Cs4Mn3NiF12 (R-3m)

The starting structure is that of Cs4CdNi3F12 (R-3m), with Cd replaced by Mn, and the Ni on one of its sites replaced by Mn.

Method
VASP relaxed the atoms and the lattice in PBE+U, with PBE PAW potentials (F, Mn_pv, Ni_pv, Cs_sv), a 520 eV cutoff, Gaussian smearing of 0.05 eV, U = 3.9 eV on Mn d, U = 6.2 eV on Ni d and 4×4×4 k-points along the computed cell's own vectors. r2SCAN was run once at that geometry, with no U, from the same starting spins. The spins are collinear and spin–orbit coupling is left out, so no moment has an orbital part. An atom's moment is the part within a sphere round it, so the atoms' moments needn't add up to the cell's. In a test, such moments on V to Ni lay typically 0.2 to 0.4 μB from measured ordered moments. In a test, a search of spin orders like the one below ended with antiparallel spins for three in four known antiferromagnets, and with parallel ones for seven in eight ferromagnets.

Computing times, on virtual CPUs of a shared Intel Xeon server
Method | k-points | Work | Runs | Total CPU time
PBE+U (VASP) | 4×4×4 | 1 cell of 20 atoms, relaxed | 6 | 4.4 h
r2SCAN (VASP) | 4×4×4 | 1 cell of 20 atoms, fixed geometry | 1 | 3 h
A total includes any relaxation, mostly from another method's geometry, and further runs for band edges, spin states, other properties or references, whose cells and meshes can differ.

The PBE+U formation energy is against the pure elements, each relaxed by the same method but with no U on Mn or Ni. It includes the fitted corrections of Wang et al. (2021) that the Materials Project uses: −0.462 eV for each F, −1.668 eV for each Mn and −2.541 eV for each Ni. In a test on known compounds, such values lay typically 0.05 eV per atom from measured enthalpies, and over 0.18 in one case of ten. It doesn't show whether the crystal is stable against other compounds.

Structure
The crystal is trigonal (R-3m). Its 20-atom cell in extended XYZ format, in Å:
20
Lattice="-6.342 0 0 3.171 -5.4923 0 3.171 1.8308 10.2469" pbc="T T T"
F -3.171 -0.264 3.816
F -1.815 -2.614 3.816
F -3.171 -3.679 1.21
F 3.171 0.018 9.037
F -4.772 -0.906 1.21
F 3.171 -3.397 6.431
F 4.772 -2.755 9.037
F 1.815 -1.048 6.431
F -1.815 -1.048 6.431
F -1.57 -0.906 1.21
F 1.57 -2.755 9.037
F 1.815 -2.614 3.816
Mn -3.171 -1.831 2.269
Mn 3.171 -1.831 7.978
Mn 0 0 0
Ni 3.171 -1.831 5.123
Cs 0 -3.662 1.524
Cs 0 -3.662 6.223
Cs 0 0 8.722
Cs 0 0 4.024

Spin moments in μB, in the same order of atoms:
PBE+U: 0.04 0.04 0.00 0.00 0.00 0.04 0.00 0.04 0.04 0.00 0.00 0.04 4.66 4.66 −4.67 1.83 0.00 0.00 0.00 0.00
r2SCAN: 0.06 0.06 0.01 0.01 0.01 0.06 0.01 0.06 0.06 0.01 0.01 0.06 4.60 4.60 −4.61 1.75 0.00 0.00 0.00 0.00

Results
Property | Method and value
Net spin moment of the 20-atom cell | PBE+U gives 7.00 μB, r2SCAN gives 7.00 μB
Formation energy | PBE+U gives −2.923 eV/atom
Volume | PBE+U gives 17.85 Å³ per atom

In PBE+U the state given has antiparallel spins that don't cancel, and a gap at the computed k-points. Its spins started with sizes of 5 μB on Mn and 3 μB on Ni. The crystal was first relaxed from a start with parallel spins, and two other patterns of signs were then tried at that geometry. The lower lay 8 meV per atom of Mn or Ni below the first state, so it was relaxed in its turn and is the one given. The first had parallel spins, with a net moment of 17.00 μB for this cell. So small a difference leaves the true order open. The relaxation kept the symmetry of the atoms and their starting spins. Any distortions of under 0.02 Å were then averaged out.